Crystal record: La2Sc2FeRh (Pnma)

The starting structure is that of MgLaRh (Pnma), with the Rh on one of its sites replaced by Fe, and Mg replaced by Sc.

Method
VASP relaxed the atoms and the lattice in PBE, with PBE PAW potentials (Sc_sv, Fe_pv, Rh_pv, La), a 520 eV cutoff, Gaussian smearing of 0.1 eV and 4×6×2 k-points along the computed cell's own vectors. The spins are collinear and spin–orbit coupling is left out, so no moment has an orbital part. An atom's moment is the part within a sphere round it, so the atoms' moments needn't add up to the cell's. In a test, such moments on V to Ni lay typically 0.2 to 0.4 μB from measured ordered moments. In a test, a search of spin orders like the one below ended with antiparallel spins for three in four known antiferromagnets, and with parallel ones for seven in eight ferromagnets.

Computing times, on virtual CPUs of a shared Intel Xeon server
Method | k-points | Work | Runs | Total CPU time
PBE (VASP) | 4×6×2 | 1 cell of 24 atoms, relaxed | 12 | 64 h
A total includes any relaxation, mostly from another method's geometry, and further runs for band edges, spin states, other properties or references, whose cells and meshes can differ.

The PBE formation energy is against the pure elements, each relaxed by the same method, and has no fitted corrections. In a test on known compounds, such values lay typically 0.05 eV per atom from measured enthalpies, and over 0.18 in one case of ten. It doesn't show whether the crystal is stable against other compounds.

Structure
The crystal is orthorhombic (Pnma). Its 24-atom cell in extended XYZ format, in Å:
24
Lattice="7.1757 0 0 0 4.5544 0 0 0 17.1256" pbc="T T T"
Sc 3.327 3.416 1.123
Sc 3.849 1.139 16.003
Sc 6.002 3.416 2.704
Sc 0.261 1.139 9.686
Sc 1.174 1.139 14.421
Sc 2.414 3.416 5.859
Sc 4.762 1.139 11.267
Sc 6.914 3.416 7.44
Fe 2.138 1.139 11.695
Fe 5.726 1.139 13.994
Fe 1.45 3.416 3.132
Fe 5.038 3.416 5.431
Rh 4.998 1.139 1.371
Rh 2.178 3.416 15.755
Rh 5.766 3.416 9.934
Rh 1.41 1.139 7.192
La 2.71 3.416 9.709
La 3.677 3.416 13.349
La 7.087 1.139 4.786
La 0.089 3.416 12.34
La 4.466 1.139 7.417
La 3.499 1.139 3.777
La 0.878 1.139 1.146
La 6.298 3.416 15.98

Spin moments in μB, in the same order of atoms:
PBE: −0.10 0.10 −0.01 −0.10 0.01 0.01 −0.01 0.10 1.21 −1.21 1.21 −1.21 0.00 0.00 0.00 0.00 −0.13 0.00 0.00 0.00 0.13 0.00 −0.13 0.13

Results
Property | Method and value
Net spin moment of the 24-atom cell | PBE gives 0.00 μB
Formation energy | PBE gives −0.245 eV/atom
Volume | PBE gives 23.32 Å³ per atom

In PBE the state given has antiparallel spins that cancel, and no gap or one of under 0.1 eV. Its spins started with sizes of 3 μB on Fe. The crystal was first relaxed from a start with parallel spins, and two other patterns of signs were then tried at that geometry. The lower lay 5 meV per atom of Fe below the first state, so it was relaxed in its turn and is the one given. The first had no atom with a moment of 0.1 μB or more, with a net moment of 0.01 μB for this cell. So small a difference leaves the true order open. The relaxation kept the symmetry of the atoms and their starting spins. Any distortions of under 0.02 Å were then averaged out.